Relaxed structures: Al27CuNi17

A second Cu atom was put on Ni sites at different distances from the first, in Cu-doped Al3Ni2. All runs used one cell of 45 atoms, in which the atoms and the lattice relaxed.

Al27CuNi17 (R3m), relaxed in r2SCAN:
{"group": "R3m", "cell": {"a": 12.042, "c": 14.59}, "sites": [["Al", "3a", 0, 0, 0.2282], ["Al", "3a", 0, 0, 0.5596], ["Al", "3a", 0, 0, 0.897], ["Al", "9b", 0.1058, 0.5529, 0.3263], ["Al", "9b", 0.1109, 0.5554, 0.6604], ["Al", "9b", 0.111, 0.222, 0.3274], ["Al", "9b", 0.2205, 0.441, 0.4481], ["Al", "9b", 0.2218, 0.1109, 0.1112], ["Al", "9b", 0.2221, 0.4441, 0.1104], ["Al", "18c", 0.0003, 0.3321, 0.228], ["Cu", "3a", 0, 0, 0.729], ["Ni", "3a", 0, 0, 0.0628], ["Ni", "3a", 0, 0, 0.3949], ["Ni", "9b", 0.1103, 0.2207, 0.4935], ["Ni", "9b", 0.1106, 0.2212, 0.8255], ["Ni", "9b", 0.1111, 0.2222, 0.1597], ["Ni", "18c", 0.0002, 0.3335, 0.3955]]}

Al27CuNi17 (R3m), relaxed in PBEsol:
{"group": "R3m", "cell": {"a": 12.03, "c": 14.585}, "sites": [["Al", "3a", 0, 0, 0.2284], ["Al", "3a", 0, 0, 0.56], ["Al", "3a", 0, 0, 0.8973], ["Al", "9b", 0.106, 0.553, 0.3261], ["Al", "9b", 0.1108, 0.5554, 0.6602], ["Al", "9b", 0.111, 0.222, 0.3272], ["Al", "9b", 0.2205, 0.441, 0.448], ["Al", "9b", 0.2219, 0.1109, 0.1112], ["Al", "9b", 0.2221, 0.4441, 0.1104], ["Al", "18c", 0.0003, 0.3321, 0.2282], ["Cu", "3a", 0, 0, 0.7293], ["Ni", "3a", 0, 0, 0.0631], ["Ni", "3a", 0, 0, 0.3952], ["Ni", "9b", 0.1103, 0.2206, 0.4933], ["Ni", "9b", 0.1106, 0.2212, 0.8254], ["Ni", "9b", 0.1111, 0.2222, 0.1595], ["Ni", "18c", 0.0002, 0.3335, 0.3957]]}

Al27Cu2Ni16 (C2/m), close pair, relaxed in r2SCAN:
{"group": "C2/m", "cell": {"a": 11.966, "b": 12.06, "c": 8.496, "beta": 90.63}, "sites": [["Al", "2a", 0, 0, 0], ["Al", "4g", 0, 0.328, 0], ["Al", "4i", 0.0619, 0.5, 0.2365], ["Al", "4i", 0.1051, 0, 0.4387], ["Al", "4i", 0.1654, 0.5, 0.6593], ["Al", "4i", 0.2264, 0, 0.8931], ["Al", "8j", 0.0606, 0.1656, 0.2292], ["Al", "8j", 0.1053, 0.3318, 0.4383], ["Al", "8j", 0.166, 0.1666, 0.6656], ["Al", "8j", 0.2309, 0.3297, 0.8914], ["Cu", "4i", 0.1035, 0.5, 0.9375], ["Ni", "4i", 0.0618, 0, 0.7283], ["Ni", "4i", 0.23, 0.5, 0.3943], ["Ni", "8j", 0.0627, 0.3343, 0.7305], ["Ni", "8j", 0.1053, 0.1656, 0.9373], ["Ni", "8j", 0.229, 0.1666, 0.3955]]}

Al27Cu2Ni16 (C2/m), close pair, relaxed in PBEsol:
{"group": "C2/m", "cell": {"a": 11.957, "b": 12.049, "c": 8.489, "beta": 90.63}, "sites": [["Al", "2a", 0, 0, 0], ["Al", "4g", 0, 0.3282, 0], ["Al", "4i", 0.0622, 0.5, 0.2366], ["Al", "4i", 0.1049, 0, 0.4385], ["Al", "4i", 0.1654, 0.5, 0.6595], ["Al", "4i", 0.2268, 0, 0.8935], ["Al", "8j", 0.0607, 0.1656, 0.2294], ["Al", "8j", 0.1051, 0.3318, 0.4381], ["Al", "8j", 0.166, 0.1667, 0.6656], ["Al", "8j", 0.2311, 0.3299, 0.8917], ["Cu", "4i", 0.1032, 0.5, 0.9371], ["Ni", "4i", 0.062, 0, 0.7286], ["Ni", "4i", 0.2303, 0.5, 0.3945], ["Ni", "8j", 0.0629, 0.3343, 0.7307], ["Ni", "8j", 0.1051, 0.1656, 0.9371], ["Ni", "8j", 0.2292, 0.1666, 0.3958]]}

Al27Cu2Ni16 (Cm), middle pair, relaxed in r2SCAN:
{"group": "Cm", "cell": {"a": 11.968, "b": 12.059, "c": 8.495, "beta": 90.65}, "sites": [["Al", "2a", 0.0628, 0.5, 0.5577], ["Al", "2a", 0.1004, 0, 0.7754], ["Al", "2a", 0.1666, 0.5, 0.0005], ["Al", "2a", 0.2274, 0, 0.2283], ["Al", "2a", 0.2722, 0.5, 0.4383], ["Al", "2a", 0.343, 0, 0.671], ["Al", "2a", 0.3929, 0.5, 0.8971], ["Al", "2a", 0.4379, 0, 0.1049], ["Al", "2a", 0.4988, 0.5, 0.3317], ["Al", "4b", 0.06, 0.1671, 0.5579], ["Al", "4b", 0.1027, 0.3374, 0.773], ["Al", "4b", 0.1684, 0.1669, 0.0071], ["Al", "4b", 0.2278, 0.3347, 0.2282], ["Al", "4b", 0.2736, 0.1668, 0.4322], ["Al", "4b", 0.3369, 0.3359, 0.6682], ["Al", "4b", 0.396, 0.1677, 0.898], ["Al", "4b", 0.4382, 0.3335, 0.1054], ["Al", "4b", 0.4997, 0.1664, 0.3322], ["Cu", "4b", 0.2287, 0.1663, 0.7286], ["Ni", "2a", 0.062, 0, 0.0617], ["Ni", "2a", 0.104, 0.5, 0.2705], ["Ni", "2a", 0.2286, 0.5, 0.7285], ["Ni", "2a", 0.2696, 0, 0.9346], ["Ni", "2a", 0.3951, 0, 0.3957], ["Ni", "2a", 0.439, 0.5, 0.6033], ["Ni", "4b", 0.0626, 0.3332, 0.0623], ["Ni", "4b", 0.1037, 0.1667, 0.2726], ["Ni", "4b", 0.2701, 0.3325, 0.9361], ["Ni", "4b", 0.3946, 0.3333, 0.3949], ["Ni", "4b", 0.4369, 0.1679, 0.6039]]}

Al27Cu2Ni16 (Cm), middle pair, relaxed in PBEsol:
{"group": "Cm", "cell": {"a": 11.959, "b": 12.048, "c": 8.488, "beta": 90.64}, "sites": [["Al", "2a", 0.063, 0.5, 0.5578], ["Al", "2a", 0.1003, 0, 0.7751], ["Al", "2a", 0.1666, 0.5, 0.0004], ["Al", "2a", 0.2276, 0, 0.2285], ["Al", "2a", 0.2719, 0.5, 0.4381], ["Al", "2a", 0.3428, 0, 0.6709], ["Al", "2a", 0.3931, 0.5, 0.8973], ["Al", "2a", 0.4376, 0, 0.1047], ["Al", "2a", 0.4988, 0.5, 0.3317], ["Al", "4b", 0.0603, 0.1671, 0.5583], ["Al", "4b", 0.1025, 0.3373, 0.7727], ["Al", "4b", 0.1683, 0.1668, 0.0069], ["Al", "4b", 0.228, 0.3347, 0.2284], ["Al", "4b", 0.2733, 0.1668, 0.4322], ["Al", "4b", 0.3368, 0.3359, 0.6681], ["Al", "4b", 0.3962, 0.1677, 0.8983], ["Al", "4b", 0.4379, 0.3336, 0.1052], ["Al", "4b", 0.4997, 0.1664, 0.3322], ["Cu", "4b", 0.2291, 0.1663, 0.7289], ["Ni", "2a", 0.0622, 0, 0.0619], ["Ni", "2a", 0.1038, 0.5, 0.2702], ["Ni", "2a", 0.2288, 0.5, 0.7287], ["Ni", "2a", 0.2695, 0, 0.9344], ["Ni", "2a", 0.3953, 0, 0.3959], ["Ni", "2a", 0.4388, 0.5, 0.603], ["Ni", "4b", 0.0629, 0.3332, 0.0626], ["Ni", "4b", 0.1035, 0.1667, 0.2724], ["Ni", "4b", 0.2699, 0.3325, 0.9359], ["Ni", "4b", 0.3948, 0.3333, 0.3951], ["Ni", "4b", 0.4367, 0.1679, 0.6037]]}

Al27Cu2Ni16 (R3m), far pair, relaxed in r2SCAN:
{"group": "R3m", "cell": {"a": 12.059, "c": 14.598}, "sites": [["Al", "3a", 0, 0, 0.2302], ["Al", "3a", 0, 0, 0.5595], ["Al", "3a", 0, 0, 0.8949], ["Al", "9b", 0.1057, 0.5528, 0.6594], ["Al", "9b", 0.1059, 0.5529, 0.3265], ["Al", "9b", 0.1111, 0.2222, 0.3272], ["Al", "9b", 0.2203, 0.4407, 0.4474], ["Al", "9b", 0.2206, 0.4413, 0.7814], ["Al", "9b", 0.2221, 0.1111, 0.4438], ["Al", "18c", 0.0017, 0.3337, 0.2277], ["Cu", "3a", 0, 0, 0.0627], ["Cu", "3a", 0, 0, 0.728], ["Ni", "3a", 0, 0, 0.3953], ["Ni", "9b", 0.1099, 0.2197, 0.8259], ["Ni", "9b", 0.1103, 0.2206, 0.4934], ["Ni", "9b", 0.1105, 0.2211, 0.1587], ["Ni", "18c", 0, 0.3335, 0.3953]]}

Al27Cu2Ni16 (R3m), far pair, relaxed in PBEsol:
{"group": "R3m", "cell": {"a": 12.05, "c": 14.587}, "sites": [["Al", "3a", 0, 0, 0.2304], ["Al", "3a", 0, 0, 0.5599], ["Al", "3a", 0, 0, 0.8953], ["Al", "9b", 0.1058, 0.5529, 0.6592], ["Al", "9b", 0.106, 0.553, 0.3263], ["Al", "9b", 0.1111, 0.2222, 0.327], ["Al", "9b", 0.2204, 0.4407, 0.4473], ["Al", "9b", 0.2207, 0.4413, 0.7813], ["Al", "9b", 0.2222, 0.1111, 0.4438], ["Al", "18c", 0.0017, 0.3337, 0.2279], ["Cu", "3a", 0, 0, 0.0631], ["Cu", "3a", 0, 0, 0.7284], ["Ni", "3a", 0, 0, 0.3956], ["Ni", "9b", 0.1098, 0.2197, 0.8257], ["Ni", "9b", 0.1103, 0.2206, 0.4932], ["Ni", "9b", 0.1105, 0.2211, 0.1585], ["Ni", "18c", 0, 0.3335, 0.3955]]}
